Computed properties of Na3LiTe2 (P-4m2)

Na3LiTe2 was derived from Na3LiS2 (P-4m2) by replacing S by Te.

We optimised the atoms and lattice with plane-wave r2SCAN in VASP, keeping the symmetry. For comparison we relaxed it with PBEsol (Quantum ESPRESSO).

Computing times, on virtual CPUs of a shared Intel Xeon server
Method | k-points | One run
r2SCAN (VASP) | 5×5×4 | not given
PBEsol (Quantum ESPRESSO) | 5×5×4 | 2.1 min on 1 CPU
rSCAN (GPAW) | 5×5×4 | not given
r2SCAN0 (VASP) | 3×3×2 | not given
HSE06 (VASP) | 3×3×2 | not given
HSE06+BSE (VASP) | 7×7×5 | not given
One run is the wall time to compute the 6-atom cell from scratch, at fixed geometry with those k-points, plus any analysis of its bands, orbitals and charges, which differs between methods. The time of a method with +BSE in its name includes its semilocal bands and screening, but not the run whose gap it borrows.

Spin-orbit coupling is left out of the gap, though the crystal holds Te. A mobility here is the drift mobility that phonons alone allow, with no impurities, defects or alloy disorder; a Hall mobility can be 0.6 to 2 times that. It is from the Boltzmann equation at the r2SCAN geometry, with bands fitted to a separate HSE06 run and spin–orbit coupling added. The phonons and couplings are PBEsol's, as the program for them takes no meta-GGA. The phonons are adjusted to match the speeds of sound and zone-centre vibrations of r2SCAN (VASP), and PBEsol's permittivity is lowered by a rule tuned to measured ones. In tests with r2SCAN the mobility was 0.7 to 1.2 times the highest measured one for the purest crystals (Si, Ge, GaAs and InP). Across 33 crystals this ratio was typically 1.3, as it was with PBEsol, and between 0.8 and 5 in four cases out of five. A change of under about 10% can be numerical.

The crystal is tetragonal (P-4m2). Its primitive cell in JSON:
{"lattice_angstrom": [[5.022, 0.0, 0.0], [0.0, 5.022, 0.0], [0.0, 0.0, 7.1128]], "species": ["Li", "Na", "Na", "Na", "Te", "Te"], "fractional": [[0.0, 0.0, 0.5], [0.0, 0.0, 0.0], [0.5, 0.5, 0.0], [0.5, 0.5, 0.5], [0.0, 0.5, 0.2622], [0.5, 0.0, 0.7378]]}

Property | Method and value
Band gap (eV) | r2SCAN gives 2.88, PBEsol gives 2.18
Formation energy (eV/atom) | r2SCAN gives −1.126, PBEsol gives −0.897
Volume per atom (Å³) | r2SCAN gives 29.90, PBEsol gives 29.61
Electron mobility at 300 K (mean over directions), in cm²/(V s) | r2SCAN gives 107.0

In r2SCAN the gap is direct; the valence edge is mainly Te p; the conduction edge is mainly Te s and Na s. r2SCAN0 typically makes a semiconductor's gap 0.7 eV too wide. The hybrid r2SCAN0 in the program VASP disagrees on the band gap, giving 4.04 eV. Excitons were added by the Bethe-Salpeter equation (HSE06+BSE, in VASP), on r2SCAN bands moved rigidly to the gap of HSE06. The equation's k-mesh and limited bands can put its refractive index 5% off, or 10% near the absorption edge. HSE06's gap is often 1 to 3 eV too narrow in a wide-gap crystal, and about 1 eV in a thin film, which puts the excitons too low by as much, and an index up to 15% too high. In HSE06+BSE, the mean refractive index at 589 nm is 2.64.

At 0 K, r2SCAN finds no imaginary vibration at the zone centre.